Orthorhombic VSnS4 from first principles

The starting structure is that of SnS2 (P6_3mc), with 1/2 of the Sn replaced by V in one ordered arrangement.

How was it computed?
r2SCAN+D3(BJ): meta-GGA DFT (our DFT code), gave the structure
rVV10: plane-wave DFT (our DFT code), relaxed for itself
BEEF-vdW: plane-wave DFT (VASP), at the r2SCAN+D3(BJ) geometry

Computing times, on virtual CPUs of a shared AMD EPYC server
Method | k-points | One run
r2SCAN+D3(BJ) (our DFT code) | 8×5×3 | 3.1 min on 1 CPU
r2SCAN+D3(BJ) (VASP) | 8×5×3 | not given
rVV10 (our DFT code) | 8×5×3 | 2 min on 1 CPU
BEEF-vdW (VASP) | 8×5×3 | not given
r2SCAN+rVV10 (our DFT code) | 8×5×3 | 1.9 min on 1 CPU
HISS (our DFT code) | 5×3×2 | 2.4 min on 2 CPUs
HSE06+D3(BJ) (our DFT code) | 8×5×3 | 2 min on 8 CPUs
One run is the wall time to compute the 12-atom cell from scratch, at fixed geometry with those k-points, plus any analysis of its bands, orbitals and charges, which differs between methods.

r2SCAN+D3(BJ) tends to overstate a metal's moments. The formation energy's elemental references include the S8 molecule. BEEF-vdW is a GGA with nonlocal correlation for dispersion forces, fitted with surface chemistry in mind. The density of states is a broadened average over interpolated bands, and can be 20% or more from the value at the Fermi level itself. Bulk VSnS4 was computed with parallel spins. At its relaxed geometry under rVV10, the lower of two antiparallel starts ends within 15 meV per magnetic atom, so the true order is left open. That test may not hold for r2SCAN+D3(BJ), which finds much larger moments.

What does the calculation predict?
Method | Formation energy (eV/atom) | Spin moment per atom (μB) | Volume per atom (Å³) | Density of states within 0.4 eV of E_F (states/eV per atom)
r2SCAN+D3(BJ) | −0.754 | 0.17 | 20.70 | 0.33
rVV10 | −0.655 | 0.12 | 21.34 | 0.48
BEEF-vdW | n/a | 0.15 | n/a | 0.46

It has no band gap in r2SCAN+D3(BJ), and the states at the Fermi level are mainly V d and S p.

Where are the atoms?
data_VSnS4
_symmetry_space_group_name_H-M 'Pmn21'
_symmetry_Int_Tables_number 31
_cell_length_a 3.466
_cell_length_b 6.236
_cell_length_c 11.495
_cell_angle_alpha 90
_cell_angle_beta 90
_cell_angle_gamma 90
loop_
_atom_site_label
_atom_site_fract_x
_atom_site_fract_y
_atom_site_fract_z
S1 0 0.9074 0.2539
S2 0 0.2716 0.9929
S3 0 0.2785 0.5006
S4 0 0.5737 0.754
V1 0 0.5918 0.3616
Sn1 0 0.9168 0.887